Computed properties of In2CuP (Cmcm)

In2CuP was modelled from Na2CuP (Cmcm) by replacing Na by In.

Method
Structure relaxed by PBEsol in the program VASP. Relaxed separately: the machine-learned potential PET-OMat-S.

Computing times, on virtual CPUs of a shared server
Method | k-points | One run
PBEsol (VASP) | 7×7×7 | 4.3 min on 4 CPUs
PET-OMat-S | n/a | under 1 s on 1 CPU
One run is the wall time to compute the 8-atom cell from scratch, at fixed geometry with those k-points, plus any analysis of its bands, orbitals and charges, which differs between methods.

The cell's proportions changed by 59% as it relaxed. The density of states is a broadened average over interpolated bands, and can be 20% or more from the value at the Fermi level itself. In a related crystal, the density of states at E_F still moved on a denser k-mesh. The formation energy's elemental references include orthorhombic P.

Structure
data_In2CuP
_symmetry_space_group_name_H-M 'Cmcm'
_symmetry_Int_Tables_number 63
_cell_length_a 11.418
_cell_length_b 5.712
_cell_length_c 4.959
_cell_angle_alpha 90
_cell_angle_beta 90
_cell_angle_gamma 90
loop_
_atom_site_label
_atom_site_fract_x
_atom_site_fract_y
_atom_site_fract_z
In1 0.1602 0.1996 0.25
P1 0 0.1764 0.75
Cu1 0 0.5 0

Properties
Property | PBEsol | PET-OMat-S
Formation energy (eV/atom) | 0.024 | 0.020
Volume per atom (Å³) | 20.21 | 21.88
Density of states at E_F (states/eV per atom) | 0.29 | n/a

It has no band gap in PBEsol.

Stability
At 0 K, PET-OMat-S finds almost no stiffness against one strain. In PBEsol it is unstable against its elements.